Relaxed structures: ZrTiBr3Cl3

Biaxial strain was applied to ZrTiBr3Cl3 in the (0001) plane. Positive strain is tensile. The atoms and the rest of the lattice relaxed, so that the only stress is the imposed one.

ZrTiBr3Cl3 (P31m), -0.5% biaxial strain in the (0001) plane, spin-polarized, relaxed in PBE+D3(BJ) (VASP):
{"group": "P31m", "cell": {"a": 6.479, "c": 5.969}, "sites": [["Br", "3c", 0, 0.3302, 0.2592], ["Cl", "3c", 0, 0.6917, 0.7409], ["Ti", "1a", 0, 0, 0.5037], ["Zr", "1a", 0, 0, 0.9959]]}

ZrTiBr3Cl3 (P31m), +1% biaxial strain in the (0001) plane, spin-polarized, relaxed in PBE+D3(BJ) (VASP):
{"group": "P31m", "cell": {"a": 6.577, "c": 5.958}, "sites": [["Br", "3c", 0, 0.3264, 0.2592], ["Cl", "3c", 0, 0.696, 0.7409], ["Ti", "1a", 0, 0, 0.5033], ["Zr", "1a", 0, 0, 0.9964]]}

ZrTiBr3Cl3 (P31m), +1% biaxial strain in the (0001) plane, other dimensions held, spin-polarized, relaxed in PBE+D3(BJ) (VASP):
{"group": "P31m", "cell": {"a": 6.577, "c": 5.965}, "sites": [["Br", "3c", 0, 0.3263, 0.2592], ["Cl", "3c", 0, 0.6961, 0.7409], ["Ti", "1a", 0, 0, 0.5034], ["Zr", "1a", 0, 0, 0.9963]]}
